Relaxed structures: Bi3SbO7

In Bi3SbO7, one Bi atom in 12 (6-fold site) was replaced by Mg, As or Cd. All runs used one cell of 44 atoms, in which the atoms and the lattice relaxed.

Bi3SbO7 (P-1), relaxed in HSE06:
{"group": "P-1", "cell": {"a": 6.658, "b": 7.084, "c": 7.6, "alpha": 73.46, "beta": 89.11, "gamma": 75.39}, "sites": [["Bi", "2i", 0.263, 0.5505, 0.3631], ["Bi", "2i", 0.2652, 0.5025, 0.8754], ["Bi", "2i", 0.4945, 0.0065, 0.2564], ["O", "2i", 0.0939, 0.9289, 0.2684], ["O", "2i", 0.11, 0.7049, 0.6189], ["O", "2i", 0.1223, 0.7052, 0.036], ["O", "2i", 0.27, 0.0539, 0.9397], ["O", "2i", 0.2741, 0.0516, 0.5254], ["O", "2i", 0.4716, 0.3372, 0.6384], ["O", "2i", 0.4717, 0.3776, 0.1851], ["Sb", "1a", 0, 0, 0], ["Sb", "1b", 0, 0, 0.5]]}

Bi3SbO7 (P-1), relaxed in PBEsol:
{"group": "P-1", "cell": {"a": 6.604, "b": 6.908, "c": 7.632, "alpha": 73.66, "beta": 89.54, "gamma": 77.11}, "sites": [["Bi", "2i", 0.2594, 0.5309, 0.3723], ["Bi", "2i", 0.2643, 0.4879, 0.8795], ["Bi", "2i", 0.4797, 0.0087, 0.2552], ["O", "2i", 0.0962, 0.926, 0.269], ["O", "2i", 0.1014, 0.6951, 0.0367], ["O", "2i", 0.111, 0.6972, 0.6173], ["O", "2i", 0.275, 0.0664, 0.5202], ["O", "2i", 0.2799, 0.0485, 0.9468], ["O", "2i", 0.465, 0.3752, 0.1801], ["O", "2i", 0.4692, 0.3427, 0.6385], ["Sb", "1a", 0, 0, 0], ["Sb", "1b", 0, 0, 0.5]]}

Bi3SbO7 (P-1), relaxed in r2SCAN:
{"group": "P-1", "cell": {"a": 6.642, "b": 7.031, "c": 7.621, "alpha": 73.52, "beta": 89.25, "gamma": 75.83}, "sites": [["Bi", "2i", 0.2611, 0.543, 0.3681], ["Bi", "2i", 0.2647, 0.4963, 0.8777], ["Bi", "2i", 0.4884, 0.0091, 0.2557], ["O", "2i", 0.0942, 0.928, 0.2686], ["O", "2i", 0.112, 0.7026, 0.6187], ["O", "2i", 0.1138, 0.7017, 0.0354], ["O", "2i", 0.2737, 0.0577, 0.524], ["O", "2i", 0.2743, 0.0495, 0.9424], ["O", "2i", 0.4703, 0.3773, 0.1838], ["O", "2i", 0.4721, 0.3383, 0.6369], ["Sb", "1a", 0, 0, 0], ["Sb", "1b", 0, 0, 0.5]]}

Mg substituting for Bi (6-fold site) in Bi3SbO7 (P-1), 1 in 12, spin-polarized, relaxed in HSE06:
44
Lattice="-4.9084 6.685 -0.0354 -1.6099 -4.5849 7.2978 6.7305 2.1757 7.2492" pbc="T T T"
O -2.821 2.892 1.32
O 0.479 0.096 1.941
O -1.965 5.246 2.582
Bi -3.892 4.388 2.662
O -0.129 2.889 2.783
O -1.857 0.733 3.427
Sb 0.047 1.083 3.632
O 1.973 1.471 3.837
O 0.268 -0.661 4.507
Bi -0.829 4.371 4.483
O -2.817 3.624 4.558
O -0.41 2.128 5.284
Bi -3.178 1.524 5.417
Bi 3.445 1.546 5.388
O -1.951 6.11 5.925
Bi 2.7 5.173 6.304
Bi 1.01 -1.392 6.442
O 2.013 2.249 6.833
O -4.624 2.291 6.868
O -0.056 4.104 7.015
O -1.831 -2.683 7.08
Sb 1.812 8.822 7.195
Sb 0.072 2.161 7.262
O 0.088 0.214 7.402
O 4.766 1.938 7.516
O 2.043 6.892 7.459
O -1.833 2.082 7.672
Bi -2.484 -0.934 8.145
Bi -0.831 5.797 8.225
O 2.058 -1.457 8.673
Bi 3.369 2.73 9.142
Bi -3.301 2.808 9.117
O 0.638 2.141 9.189
O 3.245 0.689 9.999
O -0.14 4.851 10.044
Mg 1.392 0.018 10.092
O -1.816 2.724 10.805
Sb 0.155 3.086 10.877
O 2.067 3.56 11.068
O 0.428 1.248 11.6
Bi 4.15 -0.162 11.824
O 2.183 -0.998 11.883
O -0.291 4.044 12.565
O 3.038 1.357 13.169

Mg substituting for Bi (6-fold site) in Bi3SbO7 (P-1), 1 in 12, spin-polarized, relaxed in PBEsol (doubtful):
44
Lattice="-4.9737 6.6801 -0.0316 -1.5122 -4.4896 7.3313 6.6545 2.0569 7.3096" pbc="T T T"
O -2.894 2.851 1.301
O 0.523 0.105 1.961
O -2.047 5.185 2.59
Bi -4.012 4.33 2.698
O -0.098 2.918 2.788
O -1.877 0.732 3.494
Sb 0.055 1.108 3.659
O 1.986 1.48 3.834
O 0.253 -0.693 4.498
Bi -0.881 4.519 4.491
O -2.89 3.664 4.591
O -0.428 2.139 5.324
Bi -3.063 1.582 5.445
Bi 3.517 1.485 5.451
O -2.003 5.946 6.02
Bi 2.587 5.006 6.376
Bi 0.951 -1.503 6.468
O 2.031 2.218 6.961
O -4.546 2.383 6.952
O -1.657 -2.544 7.071
O 0.043 4.117 7.085
Sb 0.072 2.145 7.307
Sb 1.687 8.714 7.273
O -0.009 0.171 7.428
O 4.713 1.876 7.646
O -1.877 2.109 7.649
O 1.861 6.76 7.552
Bi -2.395 -0.79 8.184
Bi -0.92 5.792 8.24
O 1.987 -1.513 8.722
Bi 3.247 2.67 9.191
Bi -3.369 2.858 9.181
O 0.627 2.076 9.255
O 3.184 0.62 10.016
O -0.208 4.837 10.112
Mg 1.329 -0.097 10.217
O -1.822 2.6 10.843
Sb 0.121 3.054 10.938
O 2.041 3.563 11.102
O 0.388 1.203 11.684
Bi 4.173 -0.103 11.872
O 2.189 -0.921 11.972
O -0.339 4.03 12.654
O 3.079 1.375 13.284

Mg substituting for Bi (6-fold site) in Bi3SbO7 (P-1), 1 in 12, spin-polarized, relaxed in r2SCAN:
44
Lattice="-4.9231 6.672 -0.0292 -1.5927 -4.5529 7.3206 6.7092 2.148 7.2751" pbc="T T T"
O -2.837 2.878 1.325
O 0.483 0.095 1.949
O -1.996 5.231 2.604
Bi -3.939 4.361 2.696
O -0.106 2.898 2.781
O -1.861 0.733 3.45
Sb 0.05 1.095 3.647
O 1.978 1.474 3.848
O 0.265 -0.67 4.51
Bi -0.843 4.435 4.489
O -2.836 3.625 4.577
O -0.41 2.134 5.306
Bi -3.131 1.528 5.44
Bi 3.475 1.528 5.411
O -1.967 6.039 5.954
Bi 2.665 5.11 6.347
Bi 0.976 -1.437 6.467
O 2.021 2.204 6.898
O -4.604 2.294 6.908
O -1.762 -2.63 7.096
O 0.007 4.11 7.066
Sb 1.785 8.788 7.228
Sb 0.07 2.153 7.289
O 0.019 0.194 7.402
O 1.975 6.845 7.491
O 4.747 1.954 7.551
O -1.847 2.122 7.679
Bi -2.464 -0.877 8.172
Bi -0.857 5.801 8.244
O 2.021 -1.445 8.696
Bi -3.338 2.834 9.15
O 0.619 2.085 9.234
Bi 3.326 2.732 9.171
O 3.222 0.683 10.028
Mg 1.361 0.005 10.141
O -0.173 4.83 10.072
O -1.826 2.674 10.844
Sb 0.141 3.07 10.916
O 2.054 3.568 11.098
O 0.414 1.232 11.655
O 2.182 -0.979 11.909
Bi 4.158 -0.13 11.854
O -0.313 4.037 12.613
O 3.039 1.353 13.219

As substituting for Bi (6-fold site) in Bi3SbO7 (P-1), 1 in 12, relaxed in HSE06:
44
Lattice="-4.9517 6.8612 -0.0309 -1.6131 -4.689 7.3341 6.7402 2.1983 7.2677" pbc="T T T"
O -2.84 2.98 1.351
O 0.471 0.088 1.954
O -1.945 5.35 2.517
Bi -3.839 4.445 2.699
O -0.266 2.823 2.828
O -1.926 0.617 3.472
Sb -0.02 1.013 3.643
O 1.893 1.37 3.862
O 0.218 -0.736 4.555
O -2.811 3.756 4.586
Bi -0.761 4.261 4.553
O -0.452 2.12 5.305
Bi 3.333 1.517 5.446
Bi -3.273 1.531 5.452
O -2.011 6.291 6.115
Bi 2.714 5.458 6.274
Bi 1.015 -1.39 6.429
O 1.922 2.413 6.836
O -4.736 2.316 6.882
O -0.305 4.139 6.965
O -1.957 -2.779 7.082
Sb 0.033 2.193 7.317
Sb 6.685 2.157 7.293
O 0.191 0.251 7.419
O 1.962 7.054 7.479
O 4.792 1.893 7.698
O -1.865 1.96 7.72
Bi -0.692 5.941 8.136
Bi -2.482 -0.982 8.212
O 2.26 -1.558 8.857
Bi 3.321 2.805 9.13
O 0.62 2.522 9.168
Bi -3.293 2.741 9.174
O 3.07 0.659 9.847
As 1.616 -0.347 10.045
O -0.068 5.147 10.134
O -1.805 2.908 10.717
Sb 0.108 3.294 10.898
O 2.042 3.722 11.094
O 2.259 -0.927 11.664
O 0.308 1.639 11.879
Bi 4.316 -0.333 11.951
O -0.357 4.36 12.596
O 3.066 1.482 13.307

As substituting for Bi (6-fold site) in Bi3SbO7 (P-1), 1 in 12, relaxed in PBEsol:
44
Lattice="-5.0613 6.8172 -0.0173 -1.4449 -4.4971 7.3015 6.6581 2.0312 7.3243" pbc="T T T"
O -2.972 2.96 1.27
O 0.487 0.04 1.971
O -2.03 5.21 2.636
O -0.364 2.788 2.829
Bi -4.013 4.275 2.785
O -1.933 0.466 3.554
Sb -0.026 1 3.669
O 1.902 1.36 3.847
Bi -0.846 4.483 4.529
O 0.196 -0.809 4.574
O -2.874 3.761 4.693
O -0.473 2.112 5.325
Bi 3.462 1.46 5.426
Bi -3.103 1.634 5.458
O -2.016 6.073 6.019
Bi 2.504 5.176 6.354
Bi 1.029 -1.486 6.476
O -4.62 2.376 6.93
O 1.995 2.365 6.923
O -0.108 4.191 6.96
O -1.582 -2.523 7.059
Sb 6.623 2.015 7.327
Sb 0.06 2.201 7.307
O 0.157 0.228 7.46
O 1.635 6.813 7.549
O 4.703 1.817 7.707
O -1.868 2.054 7.677
Bi -0.742 5.965 8.131
Bi -2.342 -0.782 8.201
O 2.206 -1.597 8.87
Bi 3.156 2.73 9.134
O 0.639 2.5 9.205
Bi -3.383 2.813 9.187
O 3.013 0.602 9.939
As 1.526 -0.414 10.094
O -0.066 5.181 10.105
O -1.815 2.889 10.781
Sb 0.113 3.35 10.939
O 2.061 3.857 11.075
O 2.232 -0.923 11.728
Bi 4.306 0.006 11.893
O 0.369 1.644 11.868
O -0.396 4.371 12.632
O 3.123 1.347 13.314

As substituting for Bi (6-fold site) in Bi3SbO7 (P-1), 1 in 12, relaxed in r2SCAN:
44
Lattice="-4.9795 6.8249 -0.0157 -1.5544 -4.5991 7.2998 6.7271 2.1661 7.2911" pbc="T T T"
O -2.873 2.972 1.333
O 0.482 0.08 1.961
O -1.981 5.311 2.591
Bi -3.915 4.401 2.718
O -0.267 2.837 2.814
O -1.921 0.606 3.483
Sb -0.011 1.038 3.65
O 1.911 1.393 3.852
O 0.211 -0.735 4.556
O -2.831 3.725 4.625
Bi -0.795 4.386 4.566
O -0.446 2.14 5.309
Bi 3.406 1.492 5.424
Bi -3.188 1.574 5.424
O -2.002 6.147 6.021
Bi 2.643 5.338 6.319
Bi 1.014 -1.427 6.435
O -4.678 2.329 6.885
O 1.97 2.383 6.863
O -0.193 4.176 6.969
O -1.81 -2.658 7.052
Sb 6.686 2.134 7.304
Sb 0.065 2.205 7.309
O 0.183 0.249 7.421
O 1.891 6.973 7.531
O 4.788 1.909 7.708
O -1.844 2.028 7.702
Bi -0.685 5.96 8.149
Bi -2.419 -0.877 8.202
O 2.254 -1.529 8.85
Bi 3.276 2.816 9.13
O 0.642 2.509 9.183
Bi -3.315 2.8 9.158
O 3.053 0.678 9.915
As 1.59 -0.344 10.065
O -0.041 5.161 10.091
O -1.797 2.924 10.724
Sb 0.127 3.335 10.905
O 2.068 3.782 11.089
O 2.261 -0.931 11.68
O 0.315 1.664 11.887
Bi 4.31 -0.146 11.96
O -0.347 4.389 12.6
O 3.096 1.395 13.241

Cd substituting for Bi (6-fold site) in Bi3SbO7 (P-1), 1 in 12, spin-polarized, relaxed in HSE06:
44
Lattice="-4.9416 6.7673 -0.0247 -1.5866 -4.6027 7.2772 6.7328 2.1803 7.2476" pbc="T T T"
O -2.845 2.927 1.338
O 0.489 0.093 1.954
Bi -3.907 4.443 2.63
O -1.969 5.267 2.596
O -0.109 2.916 2.79
O -1.858 0.77 3.417
Sb 0.053 1.103 3.63
O 1.983 1.484 3.825
O 0.244 -0.629 4.525
Bi -0.861 4.437 4.527
O -2.841 3.693 4.618
O -0.414 2.11 5.3
Bi -3.19 1.57 5.413
Bi 3.441 1.563 5.384
O -1.974 6.171 5.892
Bi 2.679 5.244 6.282
Bi 1.013 -1.416 6.402
O 2.011 2.304 6.825
O -4.628 2.393 6.85
O -0.116 4.127 6.969
O -1.83 -2.691 7.092
Sb 1.79 8.922 7.219
Sb 0.078 2.188 7.257
O 4.782 1.919 7.539
O 2.078 6.988 7.493
O 0.26 0.233 7.568
O -1.815 2.013 7.681
Bi -2.479 -0.943 8.151
Bi -0.807 5.843 8.2
O 2.168 -1.653 8.546
Bi 3.382 2.732 9.129
Bi -3.28 2.832 9.092
O 0.617 2.332 9.173
Cd 1.134 0.001 9.837
O 3.268 0.66 9.93
O -0.131 4.975 10.061
O -1.825 2.848 10.793
Sb 0.145 3.202 10.889
O 2.064 3.619 11.068
O 0.344 1.362 11.63
Bi 4.128 -0.133 11.789
O 2.191 -0.994 11.956
O -0.3 4.138 12.576
O 3.029 1.403 13.138

Cd substituting for Bi (6-fold site) in Bi3SbO7 (P-1), 1 in 12, spin-polarized, relaxed in PBEsol:
44
Lattice="-5.0507 6.7964 -0.0174 -1.4163 -4.4644 7.3135 6.607 1.9973 7.34" pbc="T T T"
O -2.941 2.907 1.326
O 0.545 0.145 1.955
O -2.06 5.179 2.599
Bi -4.028 4.31 2.721
O 0.13 3.02 2.799
O -1.85 0.888 3.42
Sb 0.084 1.143 3.658
O 2.029 1.422 3.853
O 0.189 -0.657 4.509
Bi -0.909 4.693 4.548
O -2.917 3.804 4.663
O -0.426 2.122 5.344
Bi -3.024 1.68 5.429
Bi 3.501 1.483 5.496
O -2.041 6.1 5.997
Bi 0.943 -1.527 6.436
Bi 2.506 5.058 6.421
O -4.521 2.563 6.915
O 2.004 2.266 6.967
O -1.549 -2.493 7.069
O -0.093 4.138 7.065
Sb 0.05 2.165 7.323
Sb -6.445 2.329 7.296
O 0.134 0.176 7.605
O 4.665 1.823 7.647
O 1.791 6.835 7.616
O -1.877 1.976 7.68
Bi -2.298 -0.72 8.195
Bi -0.947 5.859 8.269
O 2.09 -1.699 8.567
Bi 3.172 2.629 9.208
Bi -3.375 2.878 9.156
O 0.569 2.264 9.266
O 3.123 0.544 10.003
Cd 0.974 -0.301 10.059
O -0.263 4.955 10.163
O -1.857 2.71 10.928
Sb 0.093 3.17 10.984
O 2.009 3.678 11.104
O 0.323 1.335 11.771
Bi 4.143 -0.065 11.856
O 2.186 -0.917 12.087
O -0.379 4.142 12.693
O 3.093 1.404 13.307

Cd substituting for Bi (6-fold site) in Bi3SbO7 (P-1), 1 in 12, spin-polarized, relaxed in r2SCAN:
44
Lattice="-4.9603 6.7673 -0.0138 -1.5545 -4.5631 7.2872 6.7039 2.1523 7.2752" pbc="T T T"
O -2.858 2.926 1.35
O 0.493 0.096 1.957
O -1.993 5.258 2.619
Bi -3.945 4.415 2.673
O -0.05 2.939 2.786
O -1.859 0.789 3.429
Sb 0.06 1.118 3.64
O 1.994 1.481 3.832
O 0.237 -0.634 4.527
O -2.854 3.711 4.639
Bi -0.868 4.518 4.553
O -0.412 2.112 5.32
Bi -3.135 1.586 5.43
Bi 3.472 1.553 5.411
O -1.99 6.129 5.919
Bi 2.637 5.194 6.33
Bi 0.982 -1.455 6.425
O 2.014 2.289 6.876
O -4.602 2.429 6.874
O -0.095 4.139 7.002
O -1.76 -2.629 7.091
Sb 0.074 2.186 7.283
Sb 1.748 8.902 7.256
O 2.007 6.957 7.527
O 0.223 0.217 7.597
O 4.751 1.929 7.565
O -1.83 2.027 7.69
Bi -2.438 -0.872 8.172
Bi -0.833 5.869 8.222
O 2.148 -1.647 8.563
Bi -3.313 2.859 9.12
O 0.608 2.314 9.21
Bi 3.318 2.74 9.156
Cd 1.082 -0.057 9.9
O 3.229 0.657 9.945
O -0.152 4.98 10.088
O -1.83 2.821 10.827
Sb 0.135 3.205 10.922
O 2.055 3.645 11.092
O 0.332 1.362 11.678
Bi 4.135 -0.083 11.805
O 2.185 -0.956 11.965
O -0.322 4.151 12.615
O 3.033 1.416 13.176
